Relaxed structures: Au5Ag2In3

Films of Au5Ag2In3 with (001) faces were cut to different thicknesses. Each has the bulk's composition, and bare surfaces. Indices refer to the conventional cell of the ordered crystal (C2/c). The in-plane lattice was held at the bulk's, and all atoms relaxed.

Au5Ag2In3 (C2/c), relaxed in PBEsol:
{"group": "C2/c", "cell": {"a": 9.848, "b": 14.862, "c": 5.165, "beta": 93.0}, "sites": [["Ag", "8f", 0.1238, 0.2192, 0.6137], ["Au", "4e", 0, 0.0404, 0.75], ["Au", "8f", 0.116, 0.3053, 0.1112], ["Au", "8f", 0.2146, 0.4509, 0.3995], ["In", "4e", 0, 0.4254, 0.75], ["In", "8f", 0.1598, 0.1222, 0.1401]]}

The (001) surface of Au5Ag2In3 (C2/c), 5.2 Å film, relaxed in r2SCAN (doubtful: the cells may differ in a second way, such as a distortion that only some of them made, so their differences needn't come from the stated change):
20
Lattice="9.0899 -0.0207 0 -3.5626 8.3627 0 0 0 17.1218" pbc="T T F"
Ag 5.897 0.119 6.552
Au 0.775 2.29 6.859
Au 5.105 8.209 6.958
In 3.208 3.399 7.083
In 6.154 5.495 7.087
Ag 7.119 2.474 7.318
Au 3.434 6.036 7.316
Au -0.278 4.702 7.589
In 2.327 0.108 7.691
Au 0.988 6.954 8.539
Au 4.692 1.618 8.582
In 6.916 0.101 9.431
Au 5.958 3.87 9.533
Au 2.246 2.536 9.806
Ag -1.439 6.098 9.804
In -0.474 3.077 10.035
In 2.471 5.173 10.038
Au 0.574 0.363 10.164
Au 4.905 6.282 10.263
Ag 3.345 0.09 10.569

The (001) surface of Au5Ag2In3 (C2/c), 5.2 Å film, relaxed in PBEsol (doubtful: the cells may differ in a second way, such as a distortion that only some of them made, so their differences needn't come from the stated change):
20
Lattice="8.9144 0.0004 0 -3.4748 8.2093 0 0 0 17.1218" pbc="T T F"
Ag 5.69 0.177 6.532
Au 0.76 2.294 6.896
In 3.226 3.33 7.012
Au 4.934 8.139 7.107
Ag 6.916 2.517 7.249
In 5.949 5.416 7.339
Au 3.293 5.957 7.29
Au -0.313 4.708 7.426
In 2.304 0.084 7.539
Au 0.973 6.835 8.499
Au 4.617 1.601 8.623
In 6.76 0.143 9.583
Au 5.902 3.728 9.696
Au 2.297 2.479 9.832
In -0.36 3.021 9.783
Ag -1.327 5.919 9.873
Au 0.655 0.297 10.015
In 2.363 5.106 10.109
Au 4.83 6.142 10.225
Ag 3.375 0.05 10.59

The (001) surface of Au5Ag2In3 (C2/c), 7.7 Å film, relaxed in r2SCAN:
30
Lattice="9.0899 -0.0207 0 -3.5626 8.3627 0 0 0 19.7008" pbc="T T F"
Ag 6.016 0.683 6.644
In 6.22 6.408 6.727
Au -0.624 4.964 6.764
Au 3.526 6.474 6.874
Au -0.287 0.677 7.163
In 3.731 3.769 7.416
In 2.531 0.633 7.575
Au 0.957 6.963 7.823
Au 1.024 3.11 7.901
Ag 7.145 2.895 7.989
Au 4.826 1.725 8.984
In 3.362 8.118 9.299
Ag -1.431 5.61 9.352
Au 4.784 5.648 9.387
In 1.74 5.097 9.85
Au -2.798 8.104 9.85
Au 2.42 2.079 10.314
Ag 0.032 7.818 10.349
In -0.409 2.426 10.402
Au 6.049 3.571 10.717
Ag 5.875 0.979 11.711
Au 3.291 6.532 11.8
Au -0.283 5.092 11.878
In 6.159 6.11 12.126
In 3.74 3.782 12.285
Au 8.583 0.325 12.538
Au 1.168 2.916 12.827
Au 0.941 7.326 12.937
In 2.28 0.461 12.974
Ag 7.472 2.881 13.056

The (001) surface of Au5Ag2In3 (C2/c), 7.7 Å film, relaxed in PBEsol:
30
Lattice="8.9144 0.0004 0 -3.4748 8.2093 0 0 0 19.7008" pbc="T T F"
Ag 5.759 0.702 6.678
Au -0.531 4.849 6.692
In 6.16 6.332 6.779
Au 3.492 6.431 6.931
Au 8.518 0.688 7.267
In 3.779 3.711 7.386
In 2.496 0.601 7.531
Au 1.072 3.015 7.809
Ag 6.878 2.961 7.886
Au 0.947 6.785 7.899
Au 4.729 1.665 9.046
Ag -1.337 5.48 9.287
Au 4.694 5.591 9.421
In 3.268 7.984 9.437
In 1.838 4.934 9.85
Au -2.693 7.936 9.85
Au 2.346 2.047 10.28
In -0.414 2.427 10.264
Ag 0.097 7.644 10.413
Au 5.975 3.545 10.655
Ag 5.619 1.061 11.815
Au -0.215 5.032 11.802
Au 3.307 6.387 11.892
In 6.085 6.017 12.17
In 3.721 3.623 12.315
Au 8.352 0.438 12.434
Au 1.104 2.826 12.77
In 2.235 0.408 12.922
Ag 7.263 2.973 13.023
Au 0.992 7.148 13.008

The (001) surface of Au5Ag2In3 (C2/c), 10.3 Å film, relaxed in r2SCAN (doubtful: the cells may differ in a second way, such as a distortion that only some of them made, so their differences needn't come from the stated change):
40
Lattice="9.0899 -0.0207 0 -3.5626 8.3627 0 0 0 22.2799" pbc="T T F"
Au -0.952 4.953 6.643
In 3.556 3.896 6.812
In 6.062 6.734 6.762
Au 3.346 6.841 6.833
Ag 5.277 0.868 6.888
Au 0.93 3.089 7.334
Au 8.076 1.06 7.684
In 2.3 0.691 7.799
Ag 6.24 3.331 7.842
Au 0.722 6.758 7.9
Au 4.517 5.483 9.139
Au 4.326 1.937 9.345
Ag -1.606 5.6 9.257
In 2.774 7.993 9.377
In 1.892 4.63 9.558
Au -3.075 7.944 9.822
In -0.796 2.54 10.08
Ag -0.074 7.761 10.492
Au 1.891 1.958 10.618
Au 5.871 3.734 10.798
Au -0.039 5.068 11.481
Au 3.941 6.844 11.661
Ag 5.906 1.042 11.788
In -2.462 6.283 12.2
Au -0.183 0.879 12.458
In 3.94 4.172 12.722
In 3.058 0.81 12.903
Au 1.506 6.865 12.935
Ag 7.438 3.202 13.022
Au 1.315 3.319 13.141
Au 5.11 2.044 14.379
Ag -0.408 5.471 14.438
In 3.532 8.111 14.481
Au -2.243 7.742 14.596
Au 4.902 5.713 14.946
Au 2.486 1.961 15.447
Ag 0.555 7.934 15.392
In -0.23 2.068 15.517
In 2.276 4.906 15.468
Au 6.784 3.85 15.637

The (001) surface of Au5Ag2In3 (C2/c), 10.3 Å film, relaxed in PBEsol (doubtful: the cells may differ in a second way, such as a distortion that only some of them made, so their differences needn't come from the stated change):
40
Lattice="8.9144 0.0004 0 -3.4748 8.2093 0 0 0 22.2799" pbc="T T F"
Au -0.852 4.926 6.579
In 5.979 6.659 6.749
Ag 5.23 0.917 6.876
Au 3.284 6.671 6.859
In 3.567 3.76 6.96
Au 8.058 0.968 7.524
Au 0.922 3.112 7.51
In 2.304 0.717 7.879
Ag 6.308 3.283 7.855
Au 0.736 6.716 7.891
Au 4.549 5.43 9.131
Ag -1.511 5.59 9.188
Au 4.37 1.975 9.356
In 2.821 7.96 9.357
In 1.902 4.748 9.694
Au -2.985 7.873 9.884
In -0.678 2.445 9.991
Ag -0.011 7.648 10.487
Au 1.988 2.056 10.662
Au 5.926 3.735 10.792
Au -0.187 4.927 11.488
Au 3.751 6.607 11.618
Ag 5.751 1.015 11.792
In -2.496 6.217 12.288
Au -0.19 0.789 12.396
In 3.838 3.914 12.586
In 2.918 0.702 12.923
Au 1.369 6.688 12.924
Ag 7.251 3.072 13.092
Au 1.191 3.232 13.149
Au 5.004 1.946 14.389
Ag -0.568 5.379 14.425
In 3.436 7.945 14.401
Au 4.818 5.551 14.77
Au -2.318 7.695 14.756
In 2.173 4.902 15.32
Au 2.456 1.992 15.421
Ag 0.509 7.745 15.404
In -0.24 2.003 15.531
Au 6.592 3.736 15.701
